Relaxed structures: Ge3Hf3N8

Biaxial strain was applied to Ge3Hf3N8 in the (0001) plane. Positive strain is tensile. Indices refer to the conventional cell of the ordered crystal (P-6). The atoms and the rest of the lattice relaxed, so that the only stress is the imposed one.

Ge3Hf3N8 (P-6), -1% biaxial strain in the (0001) plane, relaxed in r2SCAN (VASP):
{"group": "P-6", "cell": {"a": 8.426, "c": 3.274}, "sites": [["Ge", "3j", 0.4198, 0.2496, 0], ["Hf", "3k", 0.1577, 0.3964, 0.5], ["N", "1d", "1/3", "2/3", 0.5], ["N", "1e", "2/3", "1/3", 0], ["N", "3j", 0.0009, 0.3086, 0], ["N", "3k", 0.3527, 0.3169, 0.5]]}

Ge3Hf3N8 (P-6), -1% biaxial strain in the (0001) plane, relaxed in PBE (VASP):
{"group": "P-6", "cell": {"a": 8.495, "c": 3.303}, "sites": [["Ge", "3j", 0.4192, 0.2478, 0], ["Hf", "3k", 0.1587, 0.3968, 0.5], ["N", "1d", "1/3", "2/3", 0.5], ["N", "1e", "2/3", "1/3", 0], ["N", "3j", 0.0027, 0.3112, 0], ["N", "3k", 0.3502, 0.314, 0.5]]}

Ge3Hf3N8 (P-6), -2% biaxial strain in the (0001) plane, relaxed in r2SCAN (VASP):
{"group": "P-6", "cell": {"a": 8.341, "c": 3.295}, "sites": [["Ge", "3j", 0.4196, 0.2541, 0], ["Hf", "3k", 0.1532, 0.396, 0.5], ["N", "1d", "1/3", "2/3", 0.5], ["N", "1e", "2/3", "1/3", 0], ["N", "3j", 0.3051, 0.0019, 0], ["N", "3k", 0.3557, 0.3237, 0.5]]}

Ge3Hf3N8 (P-6), -2% biaxial strain in the (0001) plane, relaxed in PBE (VASP):
{"group": "P-6", "cell": {"a": 8.41, "c": 3.324}, "sites": [["Ge", "3j", 0.4189, 0.252, 0], ["Hf", "3k", 0.1544, 0.3963, 0.5], ["N", "1d", "1/3", "2/3", 0.5], ["N", "1e", "2/3", "1/3", 0], ["N", "3j", 0, 0.3067, 0], ["N", "3k", 0.3527, 0.3199, 0.5]]}

Ge3Hf3N8 (P-6), -3% biaxial strain in the (0001) plane, relaxed in r2SCAN (VASP):
{"group": "P-6", "cell": {"a": 8.256, "c": 3.314}, "sites": [["Ge", "3j", 0.4195, 0.2597, 0], ["Hf", "3k", 0.1476, 0.396, 0.5], ["N", "1d", "1/3", "2/3", 0.5], ["N", "1e", "2/3", "1/3", 0], ["N", "3j", 0.301, 0.0054, 0], ["N", "3k", 0.3605, 0.3336, 0.5]]}

Ge3Hf3N8 (P-6), -3% biaxial strain in the (0001) plane, relaxed in PBE (VASP):
{"group": "P-6", "cell": {"a": 8.324, "c": 3.346}, "sites": [["Ge", "3j", 0.4187, 0.2568, 0], ["Hf", "3k", 0.1494, 0.3961, 0.5], ["N", "1d", "1/3", "2/3", 0.5], ["N", "1e", "2/3", "1/3", 0], ["N", "3j", 0.3036, 0.0029, 0], ["N", "3k", 0.3564, 0.3278, 0.5]]}

Ge3Hf3N8 (P-6), -3% biaxial strain in the (0001) plane, other dimensions held, relaxed in r2SCAN (VASP):
{"group": "P-6", "cell": {"a": 8.256, "c": 3.253}, "sites": [["Ge", "3j", 0.4212, 0.2653, 0], ["Hf", "3k", 0.1446, 0.3978, 0.5], ["N", "1d", "1/3", "2/3", 0.5], ["N", "1e", "2/3", "1/3", 0], ["N", "3j", 0.2984, 0.0109, 0], ["N", "3k", 0.366, 0.3451, 0.5]]}

Ge3Hf3N8 (P-6), -3% biaxial strain in the (0001) plane, other dimensions held, relaxed in PBE (VASP):
{"group": "P-6", "cell": {"a": 8.324, "c": 3.28}, "sites": [["Ge", "3j", 0.4206, 0.2624, 0], ["Hf", "3k", 0.1469, 0.3977, 0.5], ["N", "1d", "1/3", "2/3", 0.5], ["N", "1e", "2/3", "1/3", 0], ["N", "3j", 0.3008, 0.0084, 0], ["N", "3k", 0.362, 0.3392, 0.5]]}
